Relaxed structures: LaNbO4

Films of LaNbO4 with (001) faces were cut to different thicknesses. Each has the bulk's composition, and bare surfaces. The in-plane lattice was held at the bulk's, and all atoms relaxed.

The (001) surface of LaNbO4 (I41/a), 14.7 Å film, relaxed in PBE (Quantum ESPRESSO):
30
Lattice="5.4346 0 0 0 5.4346 0 0 0 26.7214" pbc="T T F"
O 1.54 0.971 6.599
O 3.895 4.464 6.599
La 0 2.717 7.524
Nb 2.717 0 7.612
O 3.736 1.378 8.501
O 1.699 4.056 8.501
O 0.945 1.322 9.417
O 4.49 4.112 9.417
Nb 0 0 10.379
La 2.717 2.717 10.424
O 4.129 0.857 11.408
O 1.306 4.578 11.408
O 1.351 1.866 12.375
O 4.084 3.568 12.375
La 2.717 0 13.361
Nb 0 2.717 13.361
O 4.584 1.366 14.346
O 0.851 4.068 14.346
O 1.861 1.412 15.314
O 3.574 4.023 15.314
La 0 0 16.298
Nb 2.717 2.717 16.343
O 4.039 1.772 17.304
O 1.395 3.662 17.304
O 1.339 1.019 18.22
O 4.096 4.416 18.22
Nb 2.717 0 19.11
La 0 2.717 19.197
O 3.688 1.178 20.123
O 1.746 4.257 20.123
